Relaxed structures: Sc2O2Se

In Sc2O2Se, every Sc atom was replaced by Al or Y. Each began in the structure of Sc2O2Se, and the atoms and the lattice relaxed within its symmetry.

Al2O2Se (I4/mmm), unstable to distortion according to a learned potential, relaxed in PBEsol (Quantum ESPRESSO):
{"group": "I4/mmm", "cell": {"a": 3.424, "c": 10.475}, "sites": [["Al", "4e", 0, 0, 0.3302], ["O", "4d", 0, 0.5, 0.25], ["Se", "2a", 0, 0, 0]]}

Y2O2Se (I4/mmm), held on the lattice of Sc2O2Se, relaxed in PBEsol (Quantum ESPRESSO):
{"group": "I4/mmm", "cell": {"a": 3.583, "c": 11.216}, "sites": [["O", "4d", 0, 0.5, 0.25], ["Se", "2a", 0, 0, 0], ["Y", "4e", 0, 0, 0.3522]]}
